Relaxed structures: Te

In pure Te, a fraction x of the Te atoms was replaced by Se. Every composition used one cell of 6 atoms, and the atoms and the lattice relaxed.

Te (C2), relaxed in LDA (GPAW):
{"group": "C2", "cell": {"a": 7.369, "b": 4.256, "c": 5.913, "beta": 90.03}, "sites": [["Te", "2a", 0, 0.7123, 0], ["Te", "4c", 0.1437, 0.1438, 0.3334]]}

Te2Se (P1), relaxed in LDA (GPAW):
6
Lattice="0.0208 4.124 -0.0139 -3.572 2.0251 5.6298 3.61 2.0612 5.6402" pbc="T T T"
Se 0.99 4.676 1.867
Te -0.984 4.746 3.711
Te 0.073 2.912 5.664
Te -3.508 4.956 5.652
Se 0.999 4.657 7.509
Te -0.975 4.727 9.353

TeSe2 (P1), relaxed in LDA (GPAW):
6
Lattice="-0.0214 4.0305 0.0331 -3.504 2.0754 5.4231 3.4338 2.0381 5.3892" pbc="T T T"
Te 0.96 4.617 1.83
Se -0.986 4.558 3.652
Se -0.087 3 5.397
Se 3.371 4.997 5.397
Te 0.936 4.658 7.219
Se -1.011 4.599 9.042

TeSe5 (P1), relaxed in LDA (GPAW):
6
Lattice="0.0016 3.9966 0.0105 -3.4506 2.0121 5.2757 3.4276 2.0135 5.2583" pbc="T T T"
Se 0.89 4.488 1.76
Se -0.881 4.525 3.476
Se -0.092 2.942 5.25
Se -3.406 5.001 5.286
Te 0.931 4.594 7.022
Se -0.944 4.514 8.854

Se (C2), relaxed in LDA (GPAW):
{"group": "C2", "cell": {"a": 6.798, "b": 3.927, "c": 5.126, "beta": 90.03}, "sites": [["Se", "2a", 0, 0.7424, 0], ["Se", "4c", 0.1287, 0.1288, 0.3334]]}
